Relaxed structures from a DFT study of Mo on Zr's site in ZrO2 (Pca21)

They can include metastable forms and reference structures, such as a clean host or a free molecule. Learned potentials proposed many of the starting structures, and made any amorphous part.

A periodic cell (MoO64Zr31, charge -1, net moment 3 μB), relaxed in DD-RSH-CAM:
96
Lattice="10.5722 0 0 5.2861 -10.1442 0 5.2861 0 -10.1948" pbc="T T T"
Zr 16.005 -8.945 -10.18
Zr 18.698 -6.304 -10.172
Zr 13.381 -6.243 -10.177
Zr 10.729 -3.876 -10.183
Zr 16.03 -3.89 -10.18
Zr 13.375 -1.191 -10.187
Mo 10.925 -8.877 -10.009
O 14.674 -9.989 -8.919
O 19.967 -9.977 -8.947
O 12.036 -5.222 -8.9
O 17.325 -5.23 -8.906
O 9.392 -4.897 -8.902
O 14.682 -4.912 -8.903
O 12.03 -0.155 -8.923
O 6.762 -0.146 -8.884
O 16.59 -7.922 -8.402
O 8.65 -7.265 -8.365
O 13.949 -7.293 -8.408
O 6.021 -2.838 -8.411
O 11.31 -2.843 -8.414
O 8.658 -2.219 -8.409
O 13.952 -2.22 -8.388
O 11.301 -7.896 -8.234
Zr 18.357 -8.955 -7.661
Zr 5.119 -1.167 -7.657
Zr 13.071 -8.933 -7.594
Zr 15.707 -6.263 -7.63
Zr 10.394 -6.226 -7.594
Zr 7.759 -3.875 -7.633
Zr 13.056 -3.873 -7.618
Zr 10.409 -1.191 -7.645
O 9.117 -9.982 -6.377
O 14.405 -9.996 -6.373
O 6.453 -5.225 -6.356
O 14.391 -4.918 -6.353
O 6.471 -0.155 -6.356
O 11.763 -0.159 -6.383
O 11.746 -5.209 -6.342
O 9.091 -4.915 -6.349
O 7.211 -7.926 -5.865
O 15.131 -7.302 -5.869
O 7.195 -2.85 -5.859
O 12.484 -2.843 -5.852
O 4.558 -2.22 -5.859
O 9.846 -2.228 -5.879
O 12.513 -7.935 -5.797
O 9.849 -7.277 -5.809
Zr 16.032 -8.96 -5.099
Zr 10.739 -8.948 -5.081
Zr 8.085 -6.277 -5.063
Zr 13.394 -6.263 -5.057
Zr 5.444 -3.877 -5.071
Zr 10.729 -3.861 -5.053
Zr 8.095 -1.199 -5.083
Zr 13.387 -1.19 -5.091
O 9.392 -9.995 -3.824
O 14.69 -9.993 -3.848
O 6.768 -5.213 -3.811
O 12.048 -5.226 -3.807
O 9.406 -4.933 -3.806
O 14.692 -4.933 -3.797
O 6.748 -0.168 -3.812
O 12.036 -0.151 -3.841
O 8.668 -2.262 -3.359
O 6.021 -7.917 -3.335
O 11.287 -7.929 -3.3
O 8.65 -7.299 -3.286
O 13.945 -7.304 -3.295
O 11.304 -2.85 -3.296
O 6.013 -2.844 -3.308
O 3.371 -2.229 -3.316
Zr 7.735 -8.965 -2.526
Zr 13.048 -8.972 -2.53
Zr 5.119 -6.311 -2.48
Zr 10.413 -6.274 -2.529
Zr 7.769 -3.875 -2.535
Zr 13.055 -3.883 -2.524
Zr 5.117 -1.189 -2.536
Zr 10.399 -1.171 -2.507
O 8.962 -0.013 -1.394
O 9.089 -9.984 -1.268
O 6.468 -5.22 -1.256
O 11.756 -5.235 -1.267
O 3.823 -4.919 -1.253
O 9.107 -4.916 -1.263
O 1.195 -0.192 -1.295
O 6.398 -0.143 -1.263
O 7.22 -7.89 -0.765
O 12.484 -7.939 -0.751
O 7.184 -2.845 -0.772
O 9.843 -2.26 -0.756
O 4.539 -2.226 -0.766
O 4.557 -7.299 -0.742
O 9.848 -7.28 -0.748
O 1.919 -2.864 -0.75
Zr 2.785 -1.184 0

A periodic cell (MoO64Zr31, charge -2, net moment 2 μB), relaxed in DD-RSH-CAM:
96
Lattice="10.5722 0 0 5.2861 -10.1442 0 5.2861 0 -10.1948" pbc="T T T"
Zr 16.004 -8.945 -10.187
Zr 18.719 -6.314 -10.167
Zr 13.385 -6.248 -10.177
Zr 10.721 -3.862 -10.179
Zr 16.033 -3.893 -10.174
Zr 13.386 -1.181 -10.183
Mo 11.094 -8.888 -9.934
O 14.668 -10.012 -8.963
O 19.972 -9.985 -8.948
O 17.32 -5.252 -8.912
O 12.024 -5.245 -8.894
O 9.383 -4.892 -8.901
O 14.674 -4.898 -8.902
O 12.029 -0.158 -8.932
O 6.702 -0.331 -8.835
O 16.575 -7.941 -8.397
O 13.952 -7.256 -8.41
O 5.995 -2.901 -8.38
O 11.311 -2.853 -8.408
O 8.664 -2.241 -8.419
O 13.946 -2.227 -8.384
O 8.626 -7.25 -8.348
O 11.205 -7.933 -8.094
Zr 18.37 -8.965 -7.673
Zr 12.988 -8.933 -7.687
Zr 5.11 -1.18 -7.655
Zr 10.396 -1.187 -7.656
Zr 15.7 -6.267 -7.636
Zr 10.377 -6.21 -7.572
Zr 7.747 -3.878 -7.638
Zr 13.053 -3.883 -7.619
O 9.12 -9.982 -6.383
O 14.416 -10.005 -6.413
O 11.774 -0.173 -6.397
O 6.452 -5.234 -6.348
O 11.743 -5.201 -6.335
O 9.083 -4.906 -6.342
O 14.39 -4.918 -6.348
O 6.468 -0.158 -6.341
O 7.219 -7.938 -5.875
O 15.137 -7.296 -5.868
O 7.198 -2.846 -5.86
O 9.849 -2.226 -5.883
O 12.515 -7.924 -5.763
O 9.84 -7.252 -5.774
O 12.488 -2.847 -5.847
O 4.555 -2.229 -5.839
Zr 16.025 -8.968 -5.139
Zr 10.753 -8.932 -5.096
Zr 8.076 -6.279 -5.064
Zr 5.449 -3.886 -5.06
Zr 8.096 -1.177 -5.112
Zr 13.392 -1.19 -5.099
Zr 13.407 -6.273 -5.044
Zr 10.73 -3.852 -5.047
O 14.687 -9.983 -3.869
O 9.392 -9.991 -3.841
O 6.789 -5.2 -3.801
O 12.056 -5.223 -3.801
O 9.415 -4.922 -3.802
O 14.713 -4.94 -3.783
O 6.748 -0.167 -3.814
O 12.024 -0.164 -3.846
O 6.017 -7.914 -3.387
O 8.676 -2.25 -3.369
O 11.285 -7.928 -3.285
O 8.66 -7.292 -3.3
O 13.951 -7.299 -3.26
O 6.016 -2.835 -3.306
O 11.305 -2.848 -3.289
O 3.366 -2.225 -3.312
Zr 7.733 -8.953 -2.561
Zr 13.043 -8.975 -2.535
Zr 10.413 -6.265 -2.532
Zr 7.774 -3.855 -2.53
Zr 13.064 -3.885 -2.515
Zr 5.116 -1.178 -2.547
Zr 10.398 -1.159 -2.51
Zr 5.149 -6.342 -2.436
O 8.945 -0.037 -1.425
O 9.085 -9.966 -1.294
O 6.46 -5.17 -1.255
O 11.755 -5.232 -1.27
O 9.106 -4.913 -1.263
O 1.203 -0.16 -1.286
O 6.388 -0.135 -1.269
O 3.82 -4.919 -1.245
O 7.205 -7.791 -0.913
O 7.189 -2.826 -0.766
O 9.854 -2.256 -0.756
O 4.537 -2.22 -0.778
O 12.503 -7.947 -0.742
O 4.608 -7.278 -0.694
O 9.86 -7.273 -0.743
O 1.919 -2.86 -0.745
Zr 2.787 -1.164 -0.008

A periodic cell (MoO64Zr31, charge -3, net moment 1 μB), relaxed in DD-RSH-CAM:
96
Lattice="10.5722 0 0 5.2861 -10.1442 0 5.2861 0 -10.1948" pbc="T T T"
Zr 16 -8.954 -10.188
Zr 18.702 -6.289 -10.175
Zr 10.708 -3.851 -10.166
Zr 15.987 -3.919 -10.167
Zr 13.397 -1.166 -10.18
Zr 13.233 -6.44 -10.041
Mo 11.223 -8.671 -9.884
O 14.671 -10.005 -8.956
O 19.955 -9.961 -8.937
O 17.307 -5.237 -8.899
O 9.368 -4.886 -8.915
O 14.663 -4.902 -8.873
O 6.72 -0.244 -8.869
O 12.023 -0.155 -8.941
O 11.999 -5.207 -8.842
O 16.566 -7.937 -8.394
O 8.628 -7.24 -8.351
O 6.006 -2.869 -8.389
O 11.316 -2.837 -8.397
O 8.658 -2.231 -8.424
O 13.951 -2.218 -8.379
O 13.924 -7.214 -8.225
O 11.142 -8.073 -7.863
Zr 18.385 -8.966 -7.691
Zr 10.399 -1.19 -7.658
Zr 5.123 -1.146 -7.681
Zr 13.004 -8.939 -7.639
Zr 15.708 -6.255 -7.617
Zr 10.401 -6.242 -7.599
Zr 7.755 -3.87 -7.639
Zr 13.076 -3.89 -7.615
O 9.14 -9.981 -6.384
O 14.437 -10.016 -6.405
O 9.114 -4.918 -6.364
O 11.798 -0.189 -6.418
O 6.472 -5.235 -6.336
O 11.773 -5.237 -6.318
O 14.416 -4.898 -6.321
O 6.499 -0.203 -6.332
O 7.24 -7.948 -5.891
O 9.862 -2.242 -5.879
O 15.166 -7.283 -5.835
O 7.222 -2.867 -5.846
O 12.498 -2.867 -5.838
O 4.571 -2.23 -5.844
O 12.564 -7.971 -5.67
O 9.856 -7.234 -5.746
Zr 16.029 -8.981 -5.16
Zr 10.773 -8.923 -5.111
Zr 8.09 -6.282 -5.066
Zr 8.11 -1.194 -5.091
Zr 13.411 -1.209 -5.119
Zr 13.429 -6.269 -5.025
Zr 5.462 -3.888 -5.044
Zr 10.745 -3.881 -5.046
O 9.403 -10.008 -3.861
O 14.7 -10 -3.87
O 12.024 -0.192 -3.878
O 6.813 -5.206 -3.78
O 12.068 -5.226 -3.784
O 14.738 -4.958 -3.773
O 9.428 -4.943 -3.807
O 6.754 -0.172 -3.806
O 6.008 -7.934 -3.455
O 8.661 -7.318 -3.326
O 11.291 -2.85 -3.284
O 6.014 -2.834 -3.299
O 8.671 -2.265 -3.347
O 3.367 -2.236 -3.321
O 11.261 -7.942 -3.247
O 13.955 -7.294 -3.234
Zr 7.729 -8.993 -2.618
Zr 5.124 -1.182 -2.551
Zr 13.037 -8.964 -2.536
Zr 10.355 -6.281 -2.487
Zr 7.79 -3.886 -2.48
Zr 13.053 -3.881 -2.509
Zr 10.398 -1.154 -2.488
Zr 5.187 -6.382 -2.42
O 8.945 -0.022 -1.418
O 9.08 -9.963 -1.306
O 9.095 -4.928 -1.255
O 1.219 -0.137 -1.298
O 6.387 -0.138 -1.271
O 11.734 -5.251 -1.248
O 6.411 -5.149 -1.228
O 3.794 -4.902 -1.248
O 7.094 -7.736 -1.138
O 1.901 -2.853 -0.752
O 4.527 -2.21 -0.778
O 12.477 -7.937 -0.736
O 4.563 -7.258 -0.699
O 9.775 -7.314 -0.689
O 7.183 -2.81 -0.75
O 9.849 -2.252 -0.742
Zr 2.761 -1.148 -0.024

A periodic cell (MoO64Zr31, charge -4), relaxed in DD-RSH-CAM:
96
Lattice="10.5722 0 0 5.2861 -10.1442 0 5.2861 0 -10.1948" pbc="T T T"
Zr 18.71 -6.294 -10.171
Zr 15.992 -3.913 -10.17
Zr 10.685 -3.834 -10.183
Zr 13.4 -1.162 -10.177
Zr 13.249 -6.498 -10.017
Mo 11.394 -8.727 -9.885
O 14.704 -10.038 -8.963
O 19.919 -10.004 -8.917
O 11.988 -5.248 -8.853
O 17.304 -5.243 -8.897
O 9.359 -4.882 -8.914
O 14.657 -4.915 -8.875
O 12.016 -0.166 -8.947
O 6.692 -0.323 -8.834
O 16.564 -7.946 -8.394
O 5.982 -2.897 -8.366
O 11.311 -2.862 -8.398
O 13.941 -2.253 -8.379
O 8.659 -2.237 -8.41
O 8.612 -7.235 -8.336
O 13.948 -7.211 -8.18
O 11.127 -8.043 -7.868
Zr 18.387 -8.979 -7.702
Zr 12.968 -8.927 -7.674
Zr 5.099 -1.163 -7.663
Zr 10.396 -1.209 -7.662
Zr 15.719 -6.254 -7.613
Zr 10.384 -6.234 -7.596
Zr 7.751 -3.859 -7.646
Zr 13.068 -3.922 -7.626
O 9.134 -9.981 -6.381
O 14.438 -10.022 -6.418
O 9.109 -4.91 -6.362
O 11.803 -0.196 -6.43
O 6.475 -5.239 -6.325
O 11.772 -5.24 -6.317
O 14.419 -4.897 -6.317
O 6.487 -0.19 -6.322
O 7.241 -7.953 -5.901
O 7.216 -2.858 -5.85
O 9.863 -2.242 -5.868
O 15.176 -7.277 -5.819
O 12.5 -2.87 -5.847
O 4.568 -2.232 -5.83
O 9.857 -7.224 -5.742
O 12.563 -7.958 -5.641
Zr 16.029 -8.988 -5.179
Zr 10.773 -8.913 -5.109
Zr 8.089 -6.283 -5.072
Zr 8.102 -1.185 -5.105
Zr 13.405 -1.208 -5.121
Zr 13.448 -6.266 -5.002
Zr 5.461 -3.898 -5.027
Zr 10.751 -3.883 -5.049
O 9.401 -10.008 -3.874
O 14.693 -9.997 -3.881
O 12.022 -0.186 -3.897
O 6.837 -5.196 -3.784
O 12.08 -5.217 -3.774
O 14.76 -4.97 -3.763
O 9.438 -4.944 -3.814
O 6.753 -0.168 -3.807
O 6.007 -7.938 -3.484
O 8.658 -2.26 -3.351
O 8.674 -7.32 -3.342
O 6.009 -2.828 -3.3
O 11.285 -2.849 -3.292
O 3.358 -2.23 -3.323
O 11.261 -7.941 -3.233
O 13.966 -7.297 -3.205
Zr 7.719 -8.98 -2.626
Zr 5.117 -1.173 -2.555
Zr 13.035 -8.964 -2.536
Zr 10.358 -6.269 -2.488
Zr 7.787 -3.88 -2.47
Zr 13.052 -3.861 -2.477
Zr 10.389 -1.157 -2.505
Zr 5.217 -6.42 -2.368
O 8.945 -0.022 -1.425
O 9.114 -9.921 -1.345
O 9.116 -4.909 -1.271
O 1.202 -0.153 -1.34
O 6.396 -0.141 -1.275
O 7.06 -7.656 -1.227
O 11.74 -5.254 -1.243
O 6.398 -5.104 -1.245
O 3.79 -4.893 -1.239
O 4.518 -2.194 -0.792
O 12.486 -7.948 -0.725
O 9.786 -7.305 -0.684
O 4.577 -7.233 -0.652
O 1.88 -2.837 -0.75
O 7.178 -2.8 -0.743
O 9.839 -2.251 -0.747
Zr 10.712 -8.962 -0.001
Zr 2.735 -1.035 -0.021

A periodic cell (MoO64Zr31, charge +2), relaxed in HSE06:
96
Lattice="10.5722 0 0 5.2861 -10.1442 0 5.2861 0 -10.1948" pbc="T T T"
Zr 16.034 -8.938 -10.153
Zr 13.4 -6.243 -10.164
Zr 10.742 -3.925 -10.189
Zr 16 -3.867 -10.194
Mo 10.838 -8.911 -10.086
Zr 18.566 -6.25 -10.117
Zr 8.148 -1.256 -10.119
O 20.181 -9.912 -9.092
O 14.761 -10.008 -8.894
O 12.015 -5.254 -8.882
O 17.294 -5.222 -8.892
O 9.372 -4.897 -8.901
O 14.654 -4.882 -8.9
O 6.834 -0.13 -8.898
O 12.138 -0.101 -8.877
O 11.312 -7.955 -8.539
O 11.348 -2.828 -8.457
O 16.605 -7.871 -8.405
O 8.684 -7.268 -8.386
O 13.957 -7.287 -8.396
O 6.054 -2.832 -8.418
O 8.71 -2.221 -8.37
O 13.984 -2.157 -8.402
Zr 13.148 -8.968 -7.607
Zr 18.317 -8.869 -7.569
Zr 10.401 -6.2 -7.6
Zr 15.68 -6.233 -7.604
Zr 7.772 -3.871 -7.614
Zr 13.064 -3.846 -7.631
Zr 5.17 -1.202 -7.635
Zr 10.479 -1.201 -7.595
O 9.141 -9.965 -6.442
O 14.433 -9.975 -6.356
O 9.14 -4.905 -6.365
O 14.399 -4.893 -6.351
O 6.507 -0.155 -6.369
O 6.483 -5.223 -6.35
O 11.763 -5.203 -6.341
O 11.772 -0.136 -6.306
O 12.456 -7.894 -5.918
O 9.825 -7.296 -5.881
O 7.199 -2.852 -5.855
O 12.475 -2.809 -5.881
O 4.566 -2.188 -5.867
O 7.181 -7.909 -5.82
O 15.117 -7.284 -5.836
O 9.85 -2.21 -5.848
Zr 10.734 -8.957 -5.102
Zr 13.358 -6.257 -5.082
Zr 8.098 -6.245 -5.078
Zr 5.435 -3.852 -5.087
Zr 8.086 -1.185 -5.091
Zr 13.373 -1.159 -5.088
Zr 16.003 -8.942 -5.04
Zr 10.744 -3.855 -5.048
O 9.354 -9.958 -3.836
O 14.639 -9.978 -3.833
O 6.708 -5.253 -3.809
O 12.029 -5.236 -3.79
O 9.368 -4.917 -3.817
O 14.657 -4.891 -3.814
O 6.706 -0.185 -3.816
O 12.008 -0.187 -3.721
O 6.018 -7.925 -3.268
O 11.291 -7.915 -3.343
O 8.639 -7.283 -3.287
O 13.964 -7.302 -3.296
O 6.013 -2.869 -3.299
O 11.3 -2.872 -3.272
O 3.37 -2.236 -3.344
O 8.665 -2.247 -3.336
Zr 13.022 -8.971 -2.552
Zr 5.133 -6.229 -2.62
Zr 7.766 -3.894 -2.552
Zr 5.087 -1.198 -2.551
Zr 7.768 -8.933 -2.52
Zr 10.412 -6.263 -2.539
Zr 13.055 -3.88 -2.524
Zr 10.334 -1.194 -2.53
O 14.227 -10.129 -1.366
O 9.02 -10.06 -1.267
O 9.116 -4.911 -1.262
O 6.467 -5.32 -1.249
O 11.744 -5.227 -1.24
O 3.83 -5.083 -1.25
O 6.371 -0.162 -1.238
O 6.265 -10.141 -1.137
O 12.519 -7.913 -0.761
O 9.837 -7.311 -0.771
O 7.193 -2.897 -0.775
O 1.902 -2.826 -0.767
O 4.535 -2.31 -0.792
O 9.828 -2.233 -0.759
O 4.655 -7.621 -0.684
O 7.235 -7.993 -0.632
Zr 8.039 -1.23 -0.019

A periodic cell (MoO64Zr31, charge +2), relaxed in DD-RSH-CAM:
96
Lattice="10.5722 0 0 5.2861 -10.1442 0 5.2861 0 -10.1948" pbc="T T T"
Zr 10.741 -3.918 -10.171
Zr 15.997 -3.859 -10.179
Mo 10.853 -8.899 -10.073
Zr 16.036 -8.927 -10.134
Zr 13.397 -6.251 -10.149
Zr 18.559 -6.255 -10.096
Zr 8.15 -1.267 -10.101
O 20.226 -9.924 -9.12
O 14.793 -10.029 -8.888
O 12.039 -5.235 -8.869
O 17.314 -5.201 -8.88
O 9.392 -4.912 -8.891
O 14.675 -4.897 -8.891
O 6.873 -0.104 -8.9
O 12.171 -0.075 -8.874
O 11.331 -7.934 -8.561
O 11.372 -2.803 -8.478
O 16.628 -7.841 -8.422
O 8.699 -7.285 -8.402
O 13.98 -7.309 -8.416
O 6.076 -2.805 -8.439
O 8.733 -2.248 -8.386
O 14.005 -2.175 -8.422
Zr 13.157 -8.962 -7.593
Zr 18.317 -8.853 -7.55
Zr 10.398 -6.199 -7.58
Zr 15.682 -6.235 -7.588
Zr 7.773 -3.864 -7.596
Zr 13.069 -3.837 -7.616
Zr 5.174 -1.206 -7.625
Zr 10.486 -1.211 -7.578
O 9.119 -9.984 -6.45
O 14.411 -9.997 -6.351
O 9.112 -4.93 -6.358
O 6.486 -0.137 -6.367
O 6.456 -5.201 -6.337
O 11.737 -5.183 -6.33
O 14.372 -4.913 -6.341
O 11.751 -0.116 -6.298
O 12.442 -7.872 -5.94
O 9.807 -7.316 -5.898
O 15.096 -7.309 -5.859
O 7.18 -2.828 -5.875
O 12.458 -2.784 -5.902
O 4.55 -2.209 -5.892
O 9.834 -2.232 -5.867
O 7.16 -7.884 -5.833
Zr 10.731 -8.95 -5.094
Zr 8.092 -6.252 -5.056
Zr 13.353 -6.265 -5.064
Zr 5.429 -3.844 -5.069
Zr 8.082 -1.191 -5.077
Zr 13.37 -1.161 -5.08
Zr 15.996 -8.936 -5.026
Zr 10.738 -3.846 -5.03
O 9.375 -9.979 -3.839
O 14.659 -9.997 -3.833
O 6.728 -5.237 -3.792
O 12.052 -5.216 -3.781
O 9.389 -4.937 -3.808
O 14.681 -4.911 -3.805
O 6.725 -0.166 -3.813
O 12.027 -0.17 -3.717
O 11.308 -7.892 -3.368
O 3.383 -2.258 -3.369
O 8.684 -2.271 -3.359
O 6.032 -7.904 -3.286
O 8.657 -7.306 -3.304
O 13.981 -7.321 -3.312
O 11.315 -2.852 -3.29
O 6.029 -2.845 -3.32
Zr 5.137 -6.231 -2.605
Zr 13.019 -8.966 -2.542
Zr 7.767 -8.93 -2.509
Zr 10.416 -6.27 -2.52
Zr 7.769 -3.888 -2.536
Zr 13.056 -3.872 -2.506
Zr 5.085 -1.204 -2.538
Zr 10.33 -1.199 -2.518
O 8.886 -0.039 -1.395
O 8.984 -10.09 -1.273
O 9.09 -4.932 -1.253
O 6.442 -5.299 -1.236
O 11.721 -5.207 -1.229
O 3.804 -5.11 -1.245
O 6.335 -0.142 -1.232
O 6.232 -10.112 -1.134
O 12.508 -7.894 -0.781
O 9.827 -7.33 -0.787
O 7.174 -2.877 -0.795
O 1.888 -2.805 -0.783
O 4.519 -2.337 -0.814
O 9.81 -2.259 -0.781
O 7.229 -7.972 -0.655
O 4.656 -7.66 -0.695
Zr 8.031 -1.239 -0.007
